Relaxed structures from a DFT study of Bi on Te's site in MoTe2 (P63/mmc)

They can include metastable forms and reference structures, such as a clean host or a free molecule. Learned potentials proposed many of the starting structures, and made any amorphous part.

A periodic cell (BiMo18Te35, charge -1), relaxed in r2SCAN+rVV10:
54
Lattice="10.6266 0 0 5.3133 9.2029 0 0 0 14.1809" pbc="T T T"
Te 5.316 1.022 1.748
Te 3.545 4.088 1.749
Te 7.088 4.088 1.748
Te 5.316 7.157 1.748
Te 8.859 7.156 1.748
Te 12.4 7.157 1.749
Te 1.772 1.022 1.751
Te 8.861 1.023 1.751
Te 10.63 4.087 1.751
Mo 3.542 2.039 3.544
Mo 7.082 2.039 3.544
Mo 5.312 5.107 3.542
Mo 8.854 5.106 3.544
Mo 12.397 5.107 3.544
Mo 7.083 8.173 3.543
Mo 10.625 8.175 3.544
Mo 14.167 8.173 3.543
Mo 10.625 2.039 3.551
Te 1.778 1.018 5.342
Te 5.317 1.02 5.34
Te 8.856 1.018 5.342
Te 3.547 4.089 5.339
Te 7.086 4.089 5.339
Te 10.63 4.091 5.342
Te 5.316 7.155 5.339
Te 8.859 7.156 5.338
Te 12.401 7.157 5.34
Bi 10.626 2.042 8.661
Te 3.53 2.04 8.844
Te 7.095 2.043 8.845
Te 5.311 5.108 8.841
Te 12.391 5.1 8.847
Te 14.175 8.184 8.846
Te 8.854 5.101 8.853
Te 7.076 8.18 8.855
Te 10.623 8.176 8.858
Mo 1.786 1.018 10.648
Mo 5.319 1.03 10.638
Mo 8.858 1.021 10.646
Mo 3.555 4.094 10.633
Mo 7.076 4.095 10.636
Mo 10.629 4.104 10.648
Mo 5.314 7.144 10.637
Mo 8.856 7.155 10.645
Mo 12.408 7.159 10.64
Te 3.544 2.044 12.428
Te 7.083 2.044 12.429
Te 10.629 2.043 12.404
Te 5.308 5.104 12.434
Te 8.846 5.105 12.43
Te 12.402 5.109 12.427
Te 7.077 8.171 12.429
Te 10.627 8.178 12.425
Te 14.171 8.174 12.431

A periodic cell (BiMo18Te35, charge +1, atomic moments summing to 1.8 μB), relaxed in r2SCAN+rVV10:
54
Lattice="10.6266 0 0 5.3133 9.2029 0 0 0 14.1809" pbc="T T T"
Te 1.775 1.02 1.759
Te 5.316 1.021 1.758
Te 8.857 1.02 1.76
Te 3.546 4.087 1.759
Te 7.085 4.087 1.758
Te 10.629 4.088 1.759
Te 5.315 7.154 1.759
Te 8.86 7.157 1.76
Te 12.4 7.156 1.759
Mo 3.545 2.04 3.56
Mo 7.08 2.04 3.56
Mo 10.626 2.038 3.557
Mo 5.313 5.106 3.561
Mo 8.853 5.108 3.558
Mo 12.397 5.108 3.559
Mo 7.082 8.172 3.559
Mo 10.628 8.176 3.561
Mo 14.168 8.172 3.56
Te 1.775 1.02 5.341
Te 8.858 1.021 5.345
Te 10.629 4.09 5.34
Te 8.86 7.157 5.348
Te 5.317 1.021 5.353
Te 3.546 4.089 5.35
Te 7.087 4.089 5.35
Te 5.316 7.155 5.35
Te 12.401 7.156 5.352
Bi 10.625 2.044 8.601
Te 3.51 2.028 8.837
Te 7.121 2.052 8.85
Te 5.313 5.109 8.846
Te 8.851 5.109 8.823
Te 12.372 5.091 8.835
Te 7.077 8.171 8.819
Te 10.627 8.176 8.836
Te 14.19 8.189 8.841
Mo 1.732 0.984 10.635
Mo 5.316 1.029 10.617
Mo 8.923 1.034 10.648
Mo 3.531 4.084 10.618
Mo 7.108 4.11 10.625
Mo 10.589 4.082 10.633
Mo 5.335 7.176 10.625
Mo 8.853 7.156 10.624
Mo 12.405 7.154 10.62
Te 3.531 2.033 12.416
Te 7.093 2.046 12.417
Te 10.632 2.045 12.442
Te 5.311 5.111 12.416
Te 8.848 5.121 12.443
Te 12.386 5.106 12.42
Te 7.09 8.17 12.443
Te 10.631 8.182 12.415
Te 14.169 8.176 12.427

A periodic cell (BiMo18Te35, atomic moments summing to 0.9 μB), relaxed in r2SCAN+rVV10:
54
Lattice="10.6266 0 0 5.3133 9.2029 0 0 0 14.1809" pbc="T T T"
Te 1.776 1.018 1.796
Te 5.318 1.018 1.797
Te 8.86 1.018 1.798
Te 3.547 4.086 1.798
Te 7.088 4.085 1.796
Te 10.631 4.086 1.796
Te 5.317 7.153 1.796
Te 8.86 7.153 1.796
Te 12.402 7.154 1.797
Mo 3.545 2.036 3.598
Mo 7.084 2.037 3.599
Mo 10.629 2.037 3.597
Mo 5.316 5.105 3.598
Mo 8.856 5.104 3.596
Mo 12.398 5.105 3.598
Mo 7.085 8.171 3.596
Mo 10.628 8.172 3.598
Mo 14.17 8.171 3.599
Te 1.777 1.017 5.385
Te 5.319 1.016 5.39
Te 8.863 1.019 5.386
Te 3.55 4.087 5.387
Te 7.091 4.086 5.388
Te 10.631 4.085 5.385
Te 5.32 7.153 5.388
Te 8.862 7.153 5.388
Te 12.403 7.154 5.389
Bi 10.617 2.032 8.639
Te 3.521 2.034 8.797
Te 7.081 2.032 8.795
Te 5.3 5.1 8.806
Te 8.845 5.091 8.808
Te 12.384 5.091 8.797
Te 7.066 8.174 8.807
Te 10.616 8.166 8.817
Te 14.162 8.177 8.8
Mo 1.788 1.007 10.599
Mo 5.309 1.027 10.587
Mo 8.841 1.014 10.591
Mo 3.535 4.082 10.584
Mo 7.073 4.074 10.585
Mo 10.627 4.103 10.598
Mo 5.301 7.148 10.585
Mo 8.842 7.146 10.592
Mo 12.404 7.142 10.588
Te 3.54 2.037 12.395
Te 7.075 2.035 12.394
Te 10.622 2.035 12.352
Te 5.301 5.097 12.382
Te 8.84 5.099 12.389
Te 12.396 5.102 12.395
Te 7.073 8.162 12.392
Te 10.62 8.168 12.378
Te 14.162 8.167 12.391

A periodic cell (BiMo38Te75, atomic moments summing to 0.9 μB), relaxed in r2SCAN+rVV10:
114
Lattice="-12.3977 -9.2029 0 -14.1688 6.1353 0 -7.0844 0 -14.1809" pbc="T T T"
Te -17.71 -8.18 -12.416
Te -26.566 -5.114 -12.424
Te -23.023 -5.114 -12.419
Te -19.482 -5.113 -12.415
Te -15.94 -5.112 -12.417
Te -28.337 -2.044 -12.42
Te -24.795 -2.045 -12.423
Te -21.253 -2.046 -12.42
Te -17.711 -2.046 -12.418
Te -14.167 -2.045 -12.418
Te -10.625 -2.044 -12.418
Te -26.567 1.024 -12.421
Te -23.024 1.024 -12.422
Te -19.482 1.021 -12.421
Te -15.939 1.022 -12.421
Te -12.396 1.022 -12.42
Te -8.854 1.023 -12.415
Te -21.253 4.091 -12.419
Te -17.71 4.089 -12.422
Mo -19.48 -7.158 -10.613
Mo -15.937 -7.156 -10.617
Mo -28.336 -4.091 -10.623
Mo -24.795 -4.09 -10.623
Mo -21.254 -4.089 -10.616
Mo -17.709 -4.089 -10.615
Mo -14.166 -4.09 -10.617
Mo -26.564 -1.022 -10.622
Mo -23.024 -1.021 -10.622
Mo -19.481 -1.023 -10.619
Mo -15.938 -1.022 -10.618
Mo -12.396 -1.022 -10.617
Mo -8.853 -1.024 -10.616
Mo -24.794 2.045 -10.62
Mo -21.251 2.044 -10.62
Mo -17.71 2.044 -10.622
Mo -14.167 2.046 -10.622
Mo -10.627 2.046 -10.616
Mo -19.479 5.111 -10.618
Te -17.708 -8.181 -8.825
Te -23.028 -5.11 -8.824
Te -19.483 -5.112 -8.823
Te -15.937 -5.112 -8.822
Te -12.395 -5.114 -8.825
Te -28.333 -2.047 -8.827
Te -24.795 -2.045 -8.828
Te -21.256 -2.041 -8.825
Te -17.71 -2.043 -8.824
Te -14.168 -2.045 -8.823
Te -10.626 -2.047 -8.823
Te -23.023 1.022 -8.826
Te -19.481 1.022 -8.825
Te -15.939 1.024 -8.826
Te -12.4 1.023 -8.823
Te -8.856 1.022 -8.824
Te -21.25 4.087 -8.825
Te -17.706 4.088 -8.826
Te -14.169 4.091 -8.827
Bi -19.49 -7.162 -5.533
Te -15.955 -7.161 -5.373
Te -12.41 -7.161 -5.372
Te -24.817 -4.088 -5.371
Te -21.263 -4.1 -5.372
Te -17.72 -4.1 -5.374
Te -14.168 -4.09 -5.376
Te -10.633 -4.095 -5.373
Te -23.038 -1.029 -5.373
Te -19.493 -1.033 -5.369
Te -15.947 -1.024 -5.373
Te -12.399 -1.02 -5.371
Te -8.859 -1.023 -5.373
Te -5.329 -1.023 -5.371
Te -21.263 2.031 -5.372
Te -17.725 2.041 -5.372
Te -14.181 2.047 -5.374
Te -10.629 2.045 -5.371
Te -15.96 5.112 -5.367
Mo -14.177 -8.179 -3.576
Mo -23.047 -5.11 -3.585
Mo -19.489 -5.097 -3.576
Mo -15.939 -5.111 -3.588
Mo -12.404 -5.117 -3.58
Mo -8.867 -5.12 -3.579
Mo -10.633 -2.054 -3.581
Mo -7.094 -2.062 -3.585
Mo -24.809 -2.046 -3.577
Mo -21.27 -2.049 -3.579
Mo -17.715 -2.049 -3.581
Mo -14.173 -2.046 -3.585
Mo -19.492 1.012 -3.579
Mo -15.95 1.021 -3.581
Mo -12.412 1.025 -3.58
Mo -8.883 1.005 -3.574
Mo -5.308 1.01 -3.572
Mo -17.726 4.08 -3.576
Mo -14.186 4.089 -3.577
Te -15.945 -7.152 -1.778
Te -12.408 -7.158 -1.778
Te -24.81 -4.092 -1.781
Te -21.27 -4.095 -1.783
Te -17.71 -4.092 -1.781
Te -14.175 -4.091 -1.784
Te -10.636 -4.094 -1.781
Te -7.093 -4.099 -1.781
Te -23.035 -1.027 -1.78
Te -19.489 -1.033 -1.783
Te -15.944 -1.026 -1.785
Te -12.403 -1.023 -1.785
Te -8.861 -1.035 -1.779
Te -5.327 -1.033 -1.779
Te -17.721 2.038 -1.779
Te -14.18 2.044 -1.78
Te -10.642 2.047 -1.78
Te -7.094 2.042 -1.817
Te -15.956 5.111 -1.78

A periodic cell (BiMo38Te75, charge -1), relaxed in r2SCAN+rVV10:
114
Lattice="-12.3977 -9.2029 0 -14.1688 6.1353 0 -7.0844 0 -14.1809" pbc="T T T"
Te -17.713 -8.181 -12.43
Te -26.568 -5.114 -12.433
Te -23.024 -5.113 -12.431
Te -19.483 -5.115 -12.429
Te -15.939 -5.114 -12.431
Te -28.337 -2.046 -12.432
Te -24.796 -2.045 -12.432
Te -21.254 -2.046 -12.432
Te -17.711 -2.047 -12.431
Te -14.168 -2.047 -12.431
Te -10.625 -2.046 -12.432
Te -26.567 1.023 -12.431
Te -23.025 1.022 -12.43
Te -19.484 1.021 -12.43
Te -15.941 1.021 -12.432
Te -12.398 1.022 -12.432
Te -8.854 1.023 -12.43
Te -21.254 4.089 -12.43
Te -17.712 4.087 -12.431
Mo -19.483 -7.159 -10.629
Mo -15.939 -7.158 -10.636
Mo -28.339 -4.091 -10.636
Mo -24.797 -4.091 -10.636
Mo -21.255 -4.09 -10.634
Mo -17.71 -4.091 -10.635
Mo -14.169 -4.091 -10.634
Mo -26.567 -1.023 -10.635
Mo -23.026 -1.023 -10.635
Mo -19.483 -1.025 -10.634
Mo -15.94 -1.024 -10.635
Mo -12.398 -1.024 -10.635
Mo -8.856 -1.024 -10.635
Mo -24.796 2.045 -10.634
Mo -21.254 2.043 -10.634
Mo -17.712 2.042 -10.635
Mo -14.17 2.044 -10.636
Mo -10.628 2.045 -10.636
Mo -19.483 5.11 -10.635
Te -17.707 -8.183 -8.838
Te -23.027 -5.112 -8.837
Te -19.483 -5.111 -8.837
Te -15.939 -5.113 -8.837
Te -12.397 -5.113 -8.837
Te -28.338 -2.046 -8.839
Te -24.797 -2.046 -8.839
Te -21.255 -2.045 -8.836
Te -17.711 -2.046 -8.838
Te -14.168 -2.046 -8.837
Te -10.627 -2.045 -8.837
Te -23.025 1.021 -8.837
Te -19.483 1.019 -8.838
Te -15.94 1.021 -8.839
Te -12.398 1.021 -8.839
Te -8.859 1.02 -8.837
Te -21.253 4.089 -8.837
Te -17.712 4.088 -8.839
Te -14.17 4.089 -8.84
Bi -19.483 -7.158 -5.506
Te -15.957 -7.155 -5.335
Te -12.405 -7.155 -5.34
Te -24.803 -4.088 -5.338
Te -21.251 -4.104 -5.333
Te -17.717 -4.103 -5.335
Te -14.165 -4.084 -5.34
Te -10.623 -4.087 -5.34
Te -23.026 -1.028 -5.339
Te -19.483 -1.033 -5.334
Te -15.939 -1.024 -5.339
Te -12.389 -1.017 -5.334
Te -8.845 -1.011 -5.333
Te -5.323 -1.012 -5.333
Te -21.255 2.038 -5.338
Te -17.715 2.045 -5.338
Te -14.168 2.048 -5.338
Te -10.612 2.048 -5.333
Te -15.952 5.116 -5.334
Mo -14.171 -8.175 -3.541
Mo -23.037 -5.107 -3.541
Mo -19.483 -5.099 -3.524
Mo -15.93 -5.106 -3.543
Mo -12.395 -5.11 -3.545
Mo -8.857 -5.118 -3.544
Mo -7.085 -2.058 -3.541
Mo -24.801 -2.043 -3.544
Mo -21.26 -2.047 -3.54
Mo -17.706 -2.046 -3.54
Mo -14.164 -2.041 -3.543
Mo -10.622 -2.048 -3.54
Mo -19.483 1.017 -3.543
Mo -15.941 1.023 -3.545
Mo -12.399 1.029 -3.54
Mo -8.867 1.016 -3.523
Mo -5.303 1.016 -3.524
Mo -17.717 4.086 -3.539
Mo -14.175 4.094 -3.542
Te -7.085 2.046 -1.765
Te -12.399 -7.154 -1.748
Te -15.936 -7.148 -1.742
Te -24.804 -4.086 -1.745
Te -21.264 -4.089 -1.741
Te -17.701 -4.089 -1.741
Te -14.163 -4.086 -1.747
Te -10.625 -4.092 -1.747
Te -7.085 -4.099 -1.747
Te -23.03 -1.025 -1.747
Te -19.483 -1.029 -1.748
Te -15.938 -1.02 -1.747
Te -12.393 -1.019 -1.748
Te -8.852 -1.032 -1.74
Te -5.318 -1.032 -1.74
Te -17.713 2.04 -1.748
Te -14.173 2.048 -1.747
Te -10.635 2.053 -1.74
Te -15.948 5.116 -1.748

A periodic cell (BiMo18Te35, net moment 1 μB), relaxed in HSE06:
54
Lattice="10.6266 0 0 5.3133 9.2029 0 0 0 14.1809" pbc="T T T"
Te 1.777 1.017 1.82
Te 5.318 1.017 1.821
Te 8.86 1.018 1.822
Te 3.548 4.085 1.822
Te 7.089 4.084 1.821
Te 10.632 4.085 1.82
Te 5.317 7.152 1.821
Te 8.861 7.153 1.82
Te 12.403 7.153 1.821
Mo 3.544 2.036 3.595
Mo 7.084 2.036 3.596
Mo 10.628 2.037 3.594
Mo 5.315 5.104 3.594
Mo 8.856 5.103 3.593
Mo 12.398 5.104 3.595
Mo 7.085 8.171 3.593
Mo 10.627 8.172 3.595
Mo 14.17 8.17 3.595
Te 1.776 1.018 5.361
Te 5.318 1.018 5.363
Te 8.863 1.02 5.362
Te 3.549 4.087 5.361
Te 7.089 4.087 5.362
Te 10.631 4.085 5.361
Te 5.319 7.153 5.362
Te 8.86 7.153 5.361
Te 12.402 7.154 5.363
Bi 10.618 2.033 8.666
Te 3.524 2.035 8.823
Te 7.08 2.033 8.82
Te 5.301 5.1 8.833
Te 8.844 5.093 8.835
Te 12.386 5.093 8.822
Te 7.068 8.172 8.834
Te 10.615 8.166 8.844
Te 14.161 8.175 8.824
Mo 1.791 1.005 10.601
Mo 5.31 1.027 10.59
Mo 8.842 1.014 10.592
Mo 3.535 4.082 10.587
Mo 7.074 4.073 10.588
Mo 10.627 4.107 10.601
Mo 5.3 7.149 10.588
Mo 8.843 7.147 10.596
Mo 12.404 7.144 10.591
Te 10.623 2.035 12.329
Te 3.541 2.037 12.37
Te 7.075 2.034 12.369
Te 5.301 5.097 12.355
Te 8.838 5.099 12.366
Te 12.397 5.103 12.37
Te 7.071 8.16 12.367
Te 10.619 8.168 12.353
Te 14.162 8.167 12.366

A periodic cell (BiMo18Te35, charge -1), relaxed in HSE06:
54
Lattice="10.6266 0 0 5.3133 9.2029 0 0 0 14.1809" pbc="T T T"
Te 1.771 1.022 1.773
Te 5.316 1.021 1.77
Te 8.86 1.022 1.773
Te 3.544 4.088 1.771
Te 7.088 4.088 1.77
Te 10.63 4.086 1.773
Te 5.315 7.156 1.77
Te 8.858 7.155 1.77
Te 12.4 7.156 1.771
Mo 3.542 2.039 3.544
Mo 7.082 2.039 3.544
Mo 5.312 5.108 3.542
Mo 8.854 5.107 3.544
Mo 12.397 5.108 3.544
Mo 7.083 8.173 3.543
Mo 10.626 8.175 3.544
Mo 14.168 8.174 3.543
Mo 10.626 2.039 3.551
Te 1.777 1.017 5.32
Te 5.316 1.02 5.319
Te 8.855 1.018 5.32
Te 3.546 4.088 5.318
Te 7.086 4.088 5.317
Te 10.629 4.09 5.321
Te 5.315 7.154 5.317
Te 8.858 7.155 5.317
Te 12.4 7.156 5.318
Bi 10.627 2.042 8.683
Te 3.531 2.041 8.866
Te 7.096 2.044 8.867
Te 5.312 5.108 8.863
Te 8.855 5.101 8.875
Te 12.392 5.101 8.868
Te 7.077 8.18 8.877
Te 10.624 8.176 8.88
Te 14.176 8.185 8.868
Mo 1.785 1.017 10.648
Mo 5.318 1.029 10.638
Mo 8.857 1.021 10.646
Mo 3.554 4.093 10.633
Mo 7.075 4.095 10.636
Mo 10.629 4.103 10.648
Mo 5.313 7.144 10.637
Mo 8.855 7.154 10.645
Mo 12.407 7.158 10.64
Te 3.545 2.045 12.406
Te 7.084 2.045 12.407
Te 10.63 2.043 12.383
Te 5.309 5.105 12.412
Te 8.847 5.106 12.409
Te 12.403 5.11 12.405
Te 7.078 8.171 12.407
Te 10.629 8.179 12.403
Te 14.172 8.174 12.409

A periodic cell (BiMo18Te35, net moment 1 μB), relaxed in DD-RSH-CAM:
54
Lattice="10.6266 0 0 5.3133 9.2029 0 0 0 14.1809" pbc="T T T"
Te 1.775 1.018 1.814
Te 5.317 1.017 1.814
Te 8.859 1.018 1.816
Te 3.547 4.086 1.816
Te 7.088 4.085 1.814
Te 10.631 4.085 1.814
Te 5.316 7.153 1.814
Te 8.86 7.153 1.813
Te 12.402 7.153 1.815
Mo 3.546 2.037 3.598
Mo 7.084 2.037 3.599
Mo 10.629 2.037 3.597
Mo 5.316 5.105 3.598
Mo 8.857 5.104 3.596
Mo 12.399 5.106 3.598
Mo 7.086 8.171 3.596
Mo 10.629 8.173 3.598
Mo 14.171 8.171 3.599
Te 1.776 1.017 5.367
Te 5.318 1.016 5.372
Te 8.862 1.019 5.369
Te 3.549 4.086 5.369
Te 7.09 4.085 5.37
Te 10.631 4.084 5.367
Te 5.319 7.152 5.371
Te 8.862 7.153 5.37
Te 12.403 7.153 5.371
Bi 10.617 2.032 8.656
Te 3.521 2.034 8.815
Te 7.081 2.032 8.813
Te 5.301 5.1 8.823
Te 8.846 5.092 8.826
Te 12.384 5.091 8.814
Te 7.067 8.174 8.825
Te 10.617 8.166 8.835
Te 14.162 8.178 8.817
Mo 1.788 1.006 10.599
Mo 5.309 1.026 10.587
Mo 8.84 1.013 10.591
Mo 3.534 4.081 10.584
Mo 7.073 4.074 10.585
Mo 10.627 4.103 10.598
Mo 5.301 7.148 10.585
Mo 8.841 7.146 10.592
Mo 12.403 7.142 10.588
Te 10.622 2.035 12.335
Te 3.54 2.037 12.377
Te 7.076 2.036 12.376
Te 5.302 5.097 12.364
Te 8.841 5.1 12.372
Te 12.397 5.103 12.377
Te 7.073 8.162 12.374
Te 10.621 8.168 12.36
Te 14.163 8.167 12.373

A periodic cell (BiMo18Te35, charge -1), relaxed in DD-RSH-CAM:
54
Lattice="10.6266 0 0 5.3133 9.2029 0 0 0 14.1809" pbc="T T T"
Te 1.772 1.022 1.769
Te 5.316 1.021 1.766
Te 8.861 1.023 1.769
Te 3.544 4.088 1.767
Te 7.088 4.088 1.766
Te 10.63 4.086 1.769
Te 5.315 7.157 1.766
Te 8.858 7.155 1.766
Te 12.4 7.156 1.766
Mo 3.542 2.039 3.544
Mo 7.082 2.039 3.544
Mo 5.312 5.108 3.542
Mo 8.854 5.107 3.544
Mo 12.397 5.108 3.544
Mo 7.083 8.173 3.543
Mo 10.626 8.175 3.544
Mo 14.168 8.174 3.543
Mo 10.625 2.039 3.551
Te 1.777 1.018 5.324
Te 5.316 1.02 5.323
Te 8.855 1.018 5.324
Te 3.547 4.088 5.322
Te 7.086 4.089 5.321
Te 10.63 4.091 5.325
Te 5.316 7.155 5.321
Te 8.858 7.155 5.321
Te 12.401 7.156 5.322
Bi 10.627 2.042 8.679
Te 3.53 2.041 8.861
Te 7.095 2.043 8.863
Te 5.312 5.108 8.859
Te 8.855 5.101 8.871
Te 12.392 5.1 8.864
Te 7.077 8.18 8.873
Te 10.624 8.176 8.876
Te 14.176 8.185 8.864
Mo 1.785 1.017 10.648
Mo 5.318 1.029 10.639
Mo 8.857 1.021 10.647
Mo 3.554 4.093 10.633
Mo 7.076 4.095 10.636
Mo 10.629 4.103 10.648
Mo 5.313 7.144 10.637
Mo 8.855 7.154 10.645
Mo 12.407 7.158 10.64
Te 3.545 2.044 12.41
Te 7.084 2.044 12.411
Te 10.63 2.043 12.387
Te 5.309 5.105 12.416
Te 8.847 5.106 12.413
Te 12.403 5.11 12.409
Te 7.078 8.171 12.411
Te 10.628 8.178 12.407
Te 14.171 8.174 12.413
